Relaxed structures: CoCuAl

In CoCuAl, every Co atom was replaced by Ni or Ir. Each began in the structure of CoCuAl, and the atoms and the lattice relaxed within its symmetry.

IrCuAl (Imma), unstable to distortion according to a learned potential, relaxed in PBEsol (VASP):
{"group": "Imma", "cell": {"a": 4.535, "b": 5.427, "c": 6.801}, "sites": [["Al", "4e", 0, 0.25, 0.1246], ["Cu", "4d", 0.25, 0.25, 0.75], ["Ir", "4b", 0, 0, 0.5]]}

IrCuAl (Imma), held on the lattice of CoCuAl, relaxed in PBEsol (VASP):
{"group": "Imma", "cell": {"a": 4.593, "b": 4.707, "c": 6.768}, "sites": [["Al", "4e", 0, 0.25, 0.8702], ["Cu", "4c", 0.25, 0.25, 0.25], ["Ir", "4b", 0, 0, 0.5]]}
